Relaxed structures: Mg6RhAg

In Mg6RhAg, one Mg atom in 24 (13-fold site) was replaced by Zn, In or Au. All runs used one cell of 32 atoms, in which the atoms and the lattice relaxed.

Mg6RhAg (C2/m), relaxed in r2SCAN:
{"group": "C2/m", "cell": {"a": 6.474, "b": 6.508, "c": 7.968, "beta": 113.96}, "sites": [["Ag", "2b", 0, 0.5, 0], ["Mg", "4i", 0.2432, 0, 0.4863], ["Mg", "8j", 0.1457, 0.2499, 0.7915], ["Rh", "2a", 0, 0, 0]]}

Mg6RhAg (C2/m), relaxed in PBEsol:
{"group": "C2/m", "cell": {"a": 6.439, "b": 6.47, "c": 7.98, "beta": 113.77}, "sites": [["Ag", "2b", 0, 0.5, 0], ["Mg", "4i", 0.2434, 0, 0.4869], ["Mg", "8j", 0.146, 0.25, 0.7919], ["Rh", "2a", 0, 0, 0]]}

Mg6RhAg (C2/m), relaxed in HISS:
{"group": "C2/m", "cell": {"a": 6.493, "b": 6.523, "c": 8.006, "beta": 113.9}, "sites": [["Ag", "2b", 0, 0.5, 0], ["Mg", "4i", 0.2421, 0, 0.4844], ["Mg", "8j", 0.1465, 0.2499, 0.7931], ["Rh", "2a", 0, 0, 0]]}

Mg6RhAg (C2/m), relaxed in HSE06:
{"group": "C2/m", "cell": {"a": 6.486, "b": 6.521, "c": 8.01, "beta": 113.86}, "sites": [["Ag", "2b", 0, 0.5, 0], ["Mg", "4i", 0.2423, 0, 0.4848], ["Mg", "8j", 0.1463, 0.2499, 0.7926], ["Rh", "2a", 0, 0, 0]]}

Zn substituting for Mg (13-fold site) in Mg6RhAg (C2/m), 1 in 24, relaxed in r2SCAN:
32
Lattice="2.2888 2.2877 -7.2023 -9.179 0.0204 -0.0011 -0.0204 9.1678 -0.0011" pbc="T T T"
Rh -6.89 2.309 -7.184
Ag -0.004 4.587 -7.193
Rh -2.304 6.927 -7.151
Ag -4.583 9.184 -7.18
Ag -0.066 9.168 -7.113
Rh -2.317 11.417 -7.116
Mg -4.61 2.313 -5.7
Mg 0.014 2.308 -5.669
Mg -6.887 4.607 -5.692
Mg -2.31 4.593 -5.7
Mg -4.62 6.881 -5.715
Mg 0.006 6.861 -5.689
Mg -6.9 9.178 -5.695
Zn -2.339 9.168 -5.699
Mg -2.306 2.214 -3.791
Mg -2.317 6.963 -3.798
Mg -6.878 2.301 -3.691
Mg -6.892 6.899 -3.688
Mg -4.567 9.172 -3.57
Mg -0.062 9.158 -3.555
Mg -4.585 4.6 -3.51
Mg -0.024 4.596 -3.486
Mg -4.577 2.287 -1.504
Mg -0.019 2.276 -1.53
Mg -6.881 4.608 -1.513
Mg -2.318 4.604 -1.51
Mg -4.589 6.898 -1.493
Mg -0.04 6.892 -1.489
Mg -6.893 9.175 -1.521
Mg -2.326 9.159 -1.477
Ag -6.892 2.304 -0.031
Rh -0.014 4.584 -0.025

Zn substituting for Mg (13-fold site) in Mg6RhAg (C2/m), 1 in 24, relaxed in PBEsol:
32
Lattice="2.2739 2.2724 -7.2332 -9.1221 0.0197 -0.0022 -0.0197 9.1091 0" pbc="T T T"
Rh -6.849 2.295 -7.217
Ag -0.002 4.557 -7.221
Rh -2.29 6.883 -7.18
Ag -4.553 9.125 -7.209
Ag -0.067 9.109 -7.146
Rh -2.302 11.34 -7.139
Mg -4.585 2.298 -5.727
Mg 0.016 2.291 -5.694
Mg -6.843 4.577 -5.719
Mg -2.297 4.564 -5.727
Mg -4.593 6.836 -5.743
Mg 0.005 6.818 -5.714
Mg -6.858 9.118 -5.725
Zn -2.324 9.105 -5.732
Mg -2.293 2.196 -3.811
Mg -2.303 6.919 -3.812
Mg -6.835 2.284 -3.699
Mg -6.851 6.855 -3.698
Mg -4.537 9.114 -3.596
Mg -0.061 9.099 -3.574
Mg -4.554 4.569 -3.529
Mg -0.025 4.567 -3.503
Mg -4.547 2.269 -1.504
Mg -0.021 2.26 -1.535
Mg -6.837 4.58 -1.515
Mg -2.305 4.574 -1.511
Mg -0.04 6.849 -1.49
Mg -4.56 6.856 -1.5
Mg -6.847 9.114 -1.521
Mg -2.313 9.1 -1.481
Ag -6.851 2.289 -0.033
Rh -0.015 4.553 -0.026

Zn substituting for Mg (13-fold site) in Mg6RhAg (C2/m), 1 in 24, relaxed in HISS:
32
Lattice="2.2903 2.2896 -7.2693 -9.188 0.0207 -0.0019 -0.0207 9.1774 -0.0006" pbc="T T T"
Ag -0.005 4.59 -7.262
Ag -4.594 9.193 -7.255
Rh -6.898 2.31 -7.244
Rh -2.307 6.924 -7.229
Ag -0.06 9.177 -7.186
Rh -2.32 11.441 -7.199
Mg -4.607 2.307 -5.766
Mg -6.896 4.613 -5.758
Mg -2.312 4.598 -5.765
Mg -4.618 6.895 -5.78
Mg -0.002 6.872 -5.754
Mg -6.906 9.186 -5.76
Zn -2.342 9.178 -5.771
Mg 0.004 2.305 -5.737
Mg -2.309 2.222 -3.828
Mg -2.319 6.965 -3.834
Mg -6.887 2.304 -3.746
Mg -6.901 6.905 -3.735
Mg -4.578 9.182 -3.576
Mg -0.057 9.169 -3.571
Mg -4.588 4.605 -3.531
Mg -0.025 4.6 -3.509
Mg -4.586 2.293 -1.511
Mg -0.015 2.28 -1.529
Mg -6.891 4.61 -1.518
Mg -2.318 4.608 -1.508
Mg -4.595 6.902 -1.488
Mg -0.038 6.897 -1.491
Mg -6.905 9.188 -1.522
Mg -2.324 9.169 -1.483
Ag -6.899 2.307 -0.023
Rh -0.015 4.589 -0.02

Zn substituting for Mg (13-fold site) in Mg6RhAg (C2/m), 1 in 24, relaxed in HSE06:
32
Lattice="2.2902 2.2892 -7.2673 -9.1919 0.0249 -0.002 -0.0249 9.18 -0.0006" pbc="T T T"
Ag -0.007 4.592 -7.261
Ag -4.603 9.198 -7.257
Rh -6.902 2.314 -7.243
Rh -2.311 6.927 -7.226
Ag -0.063 9.179 -7.185
Rh -2.327 11.445 -7.197
Mg -4.611 2.311 -5.761
Mg -6.901 4.618 -5.754
Mg -2.314 4.6 -5.76
Mg -4.626 6.899 -5.775
Mg -6.913 9.191 -5.755
Zn -2.349 9.182 -5.765
Mg 0.005 2.308 -5.731
Mg -0.002 6.872 -5.748
Mg -2.311 2.225 -3.824
Mg -2.324 6.966 -3.832
Mg -6.891 2.308 -3.742
Mg -6.907 6.91 -3.73
Mg -4.585 9.187 -3.576
Mg -0.06 9.171 -3.571
Mg -4.593 4.609 -3.532
Mg -0.026 4.601 -3.507
Mg -4.588 2.295 -1.512
Mg -0.016 2.279 -1.531
Mg -6.894 4.614 -1.52
Mg -2.322 4.61 -1.511
Mg -4.599 6.907 -1.493
Mg -0.043 6.9 -1.495
Mg -6.912 9.195 -1.524
Mg -2.33 9.172 -1.486
Ag -6.902 2.311 -0.023
Rh -0.016 4.59 -0.023

In substituting for Mg (13-fold site) in Mg6RhAg (C2/m), 1 in 24, relaxed in r2SCAN:
32
Lattice="2.2925 2.2921 -7.2444 -9.2041 0.0227 -0.0036 -0.0227 9.2009 0.0031" pbc="T T T"
Ag -0.01 4.599 -7.225
Rh -2.331 11.487 -7.241
Mg -4.619 2.311 -5.744
Mg 0 2.294 -5.725
Mg -6.911 4.616 -5.739
Mg -2.321 4.607 -5.747
Mg -4.627 6.911 -5.742
Mg -0.011 6.9 -5.726
Mg -6.926 9.216 -5.736
In -2.331 9.203 -5.618
Mg -6.909 2.313 -3.729
Mg -2.309 2.316 -3.721
Mg -6.916 6.919 -3.725
Mg -2.325 6.894 -3.707
Mg -4.611 4.611 -3.533
Mg -0.017 4.595 -3.54
Mg -4.631 9.211 -3.513
Mg -0.019 9.203 -3.513
Mg -4.605 2.314 -1.515
Mg -0.008 2.305 -1.517
Mg -6.915 4.61 -1.532
Mg -2.312 4.594 -1.507
Mg -4.62 6.907 -1.517
Mg -0.017 6.894 -1.525
Mg -6.926 9.228 -1.515
Mg -2.327 9.217 -1.494
Ag -6.912 2.323 -0.012
Rh -4.609 4.629 -0.003
Rh -0.013 4.602 0.001
Ag -6.94 6.916 -0.038
Ag -2.299 6.904 -0.02
Rh -0.026 9.199 -0.001

In substituting for Mg (13-fold site) in Mg6RhAg (C2/m), 1 in 24, relaxed in PBEsol:
32
Lattice="2.279 2.2782 -7.2574 -9.1563 0.0282 -0.0039 -0.0282 9.1515 0.0034" pbc="T T T"
Ag -0.013 4.573 -7.24
Rh -2.326 11.426 -7.248
Mg -4.599 2.302 -5.758
Mg -6.877 4.595 -5.753
Mg -2.313 4.583 -5.759
Mg -4.609 6.876 -5.757
Mg 0 2.283 -5.737
Mg -0.014 6.86 -5.739
Mg -6.895 9.17 -5.749
In -2.326 9.154 -5.636
Mg -6.873 2.305 -3.73
Mg -2.3 2.303 -3.725
Mg -6.885 6.886 -3.726
Mg -2.317 6.86 -3.713
Mg -4.589 4.589 -3.544
Mg -0.02 4.571 -3.547
Mg -4.612 9.165 -3.53
Mg -0.025 9.152 -3.528
Mg -4.581 2.303 -1.514
Mg -0.011 2.291 -1.518
Mg -6.88 4.591 -1.531
Mg -2.304 4.573 -1.506
Mg -4.598 6.875 -1.517
Mg -0.024 6.859 -1.524
Mg -6.894 9.181 -1.515
Mg -2.321 9.166 -1.492
Ag -6.877 2.314 -0.016
Rh -4.588 4.607 -0.001
Rh -0.015 4.577 -0.004
Ag -6.906 6.883 -0.034
Ag -2.293 6.868 -0.011
Rh -0.032 9.15 -0.002

In substituting for Mg (13-fold site) in Mg6RhAg (C2/m), 1 in 24, relaxed in HISS:
32
Lattice="2.296 2.2965 -7.2784 -9.221 0.0211 -0.0051 -0.0211 9.2196 0.004" pbc="T T T"
Ag -0.008 4.606 -7.258
Rh 2.282 6.906 -7.275
Rh -2.332 11.509 -7.276
Mg -4.624 2.313 -5.785
Mg -0.004 2.295 -5.759
Mg -6.922 4.623 -5.778
Mg -2.327 4.616 -5.787
Mg -4.631 6.925 -5.784
Mg -0.016 6.916 -5.763
Mg -6.938 9.233 -5.774
In -2.336 9.22 -5.656
Mg -6.922 2.316 -3.761
Mg -2.314 2.321 -3.751
Mg -6.928 6.931 -3.759
Mg -2.33 6.908 -3.736
Mg -4.618 4.621 -3.536
Mg -0.018 4.605 -3.546
Mg -4.634 9.227 -3.521
Mg -0.02 9.22 -3.522
Mg -4.613 2.319 -1.514
Mg -0.007 2.311 -1.517
Mg -6.928 4.62 -1.532
Mg -2.315 4.603 -1.5
Mg -4.628 6.919 -1.508
Mg -0.015 6.907 -1.519
Mg -6.937 9.244 -1.514
Mg -2.328 9.235 -1.486
Rh -0.004 0 -0.003
Ag -6.927 2.326 -0.018
Rh -4.615 4.638 -0.005
Ag -6.949 6.928 -0.032
Ag -2.305 6.919 -0.012

In substituting for Mg (13-fold site) in Mg6RhAg (C2/m), 1 in 24, relaxed in HSE06:
32
Lattice="2.2966 2.2969 -7.2798 -9.2236 0.0214 -0.005 -0.0214 9.2212 0.0039" pbc="T T T"
Ag -0.009 4.607 -7.259
Rh 2.283 6.907 -7.277
Mg -4.628 2.315 -5.783
Mg -0.002 2.297 -5.758
Mg -6.924 4.624 -5.776
Mg -2.328 4.617 -5.785
Mg -4.634 6.924 -5.782
Mg -0.014 6.916 -5.762
Mg -6.94 9.235 -5.773
In -2.336 9.222 -5.65
Mg -6.924 2.317 -3.758
Mg -6.931 6.932 -3.757
Mg -2.315 2.325 -3.747
Mg -2.33 6.905 -3.732
Mg -4.62 4.622 -3.538
Mg -0.018 4.605 -3.549
Mg -4.639 9.229 -3.522
Mg -0.017 9.223 -3.522
Mg -4.614 2.319 -1.517
Mg -0.008 2.312 -1.519
Mg -6.93 4.621 -1.535
Mg -2.315 4.604 -1.503
Mg -4.63 6.921 -1.513
Mg -0.015 6.908 -1.524
Mg -6.939 9.245 -1.516
Mg -2.33 9.237 -1.491
Ag -6.928 2.327 -0.019
Rh -4.617 4.637 -0.008
Ag -6.954 6.929 -0.034
Ag -2.303 6.92 -0.016
Rh -4.63 9.216 0
Rh -0.026 9.221 -0.002

Au substituting for Mg (13-fold site) in Mg6RhAg (C2/m), 1 in 24, relaxed in r2SCAN:
32
Lattice="2.2756 2.2905 -7.2958 -9.0861 -0.0035 0.004 0.0035 9.1495 -0.0029" pbc="T T T"
Rh -6.806 2.297 -7.262
Rh -6.811 6.852 -7.274
Ag -4.466 9.16 -7.254
Ag -0.07 9.148 -7.239
Mg -4.497 2.275 -5.776
Mg -0.037 2.279 -5.776
Mg -6.803 4.577 -5.769
Mg -2.271 4.577 -5.801
Mg -4.494 6.877 -5.794
Mg -0.035 6.873 -5.79
Mg -6.805 9.148 -5.79
Au -2.275 9.148 -5.368
Mg -6.813 2.277 -3.783
Mg -2.267 2.251 -3.775
Mg -6.809 6.87 -3.783
Mg -2.268 6.898 -3.777
Mg -0.009 4.589 -3.576
Mg -4.481 9.146 -3.602
Mg -0.053 9.137 -3.632
Mg -4.527 4.578 -3.546
Mg 0.004 2.284 -1.55
Mg -6.823 9.138 -1.561
Mg -4.543 2.282 -1.541
Mg -6.825 4.581 -1.533
Mg -2.257 4.585 -1.533
Mg -4.542 6.864 -1.508
Mg 0.002 6.865 -1.485
Mg -2.254 9.137 -1.494
Rh -4.538 4.577 -0.062
Rh -4.543 9.145 -0.054
Ag -6.82 2.276 -0.015
Ag -2.262 2.29 -0.007

Au substituting for Mg (13-fold site) in Mg6RhAg (C2/m), 1 in 24, relaxed in PBEsol:
32
Lattice="2.2637 2.2764 -7.3176 -9.034 -0.009 0.0038 0.0091 9.0903 -0.0019" pbc="T T T"
Rh -6.765 2.28 -7.281
Rh -6.768 6.8 -7.299
Ag -4.434 9.096 -7.281
Ag -0.067 9.088 -7.258
Mg -4.468 2.252 -5.794
Mg -0.036 2.263 -5.792
Mg -6.762 4.544 -5.784
Mg -2.254 4.546 -5.822
Mg -4.466 6.833 -5.811
Mg -0.03 6.83 -5.806
Mg -6.76 9.082 -5.812
Au -2.259 9.088 -5.416
Mg -2.253 2.232 -3.784
Mg -6.773 2.255 -3.788
Mg -6.767 6.823 -3.785
Mg -2.25 6.854 -3.789
Mg -0.049 9.078 -3.652
Mg -4.496 4.544 -3.563
Mg -0.007 4.56 -3.587
Mg -4.447 9.085 -3.621
Mg 0.004 2.267 -1.553
Mg -6.778 9.075 -1.56
Mg -4.515 2.264 -1.539
Mg -6.782 4.546 -1.533
Mg -2.243 4.555 -1.533
Mg -4.51 6.818 -1.517
Mg 0.003 6.823 -1.484
Mg -2.236 9.075 -1.493
Rh -4.509 4.553 -0.05
Ag -6.781 2.256 -0.012
Ag -2.246 2.274 -0.005
Rh -4.511 9.075 -0.043

Au substituting for Mg (13-fold site) in Mg6RhAg (C2/m), 1 in 24, relaxed in HISS:
32
Lattice="2.2804 2.3 -7.3359 -9.0987 -0.0107 0.0039 0.0107 9.1795 -0.0031" pbc="T T T"
Rh -6.813 2.301 -7.299
Rh -6.815 6.868 -7.312
Ag -4.467 9.188 -7.275
Ag -0.058 9.179 -7.266
Mg -4.487 2.278 -5.818
Mg -0.05 2.287 -5.823
Mg -6.811 4.588 -5.817
Mg -2.269 4.591 -5.841
Mg -4.482 6.898 -5.839
Mg -0.045 6.897 -5.839
Mg -6.806 9.171 -5.829
Au -2.269 9.173 -5.399
Mg -6.823 2.282 -3.829
Mg -2.267 2.256 -3.799
Mg -6.812 6.884 -3.824
Mg -2.267 6.916 -3.798
Mg -0.004 4.608 -3.587
Mg -4.483 9.165 -3.599
Mg -0.041 9.164 -3.647
Mg -4.53 4.599 -3.539
Mg -4.552 2.287 -1.553
Mg 0.008 2.293 -1.552
Mg -6.832 9.16 -1.563
Mg -6.838 4.593 -1.53
Mg -2.25 4.602 -1.53
Mg -4.544 6.882 -1.467
Mg 0.011 6.887 -1.48
Mg -2.243 9.162 -1.494
Rh -4.542 4.562 -0.091
Rh -4.543 9.198 -0.085
Ag -6.827 2.277 -0.015
Ag -2.266 2.294 -0.018

Au substituting for Mg (13-fold site) in Mg6RhAg (C2/m), 1 in 24, relaxed in HSE06:
32
Lattice="2.2803 2.2986 -7.3419 -9.0972 -0.0109 0.0041 0.0109 9.1741 -0.003" pbc="T T T"
Rh -6.812 2.299 -7.305
Rh -6.813 6.863 -7.319
Ag -4.461 9.182 -7.284
Ag -0.063 9.173 -7.273
Mg -4.488 2.277 -5.818
Mg -0.047 2.287 -5.824
Mg -6.81 4.585 -5.816
Mg -2.268 4.588 -5.845
Mg -4.484 6.892 -5.839
Mg -0.041 6.891 -5.84
Mg -6.805 9.166 -5.833
Au -2.269 9.17 -5.396
Mg -6.822 2.279 -3.827
Mg -2.266 2.257 -3.799
Mg -6.812 6.881 -3.824
Mg -2.265 6.91 -3.802
Mg -0.04 9.159 -3.651
Mg -0.004 4.605 -3.59
Mg -4.483 9.162 -3.606
Mg -4.529 4.593 -3.548
Mg -4.551 2.286 -1.555
Mg 0.008 2.292 -1.556
Mg -6.83 9.153 -1.566
Mg -6.835 4.59 -1.534
Mg -2.251 4.6 -1.534
Mg -4.543 6.878 -1.487
Mg 0.01 6.883 -1.481
Mg -2.243 9.155 -1.498
Rh -4.541 4.566 -0.086
Rh -4.542 9.186 -0.081
Ag -6.826 2.275 -0.015
Ag -2.265 2.293 -0.018
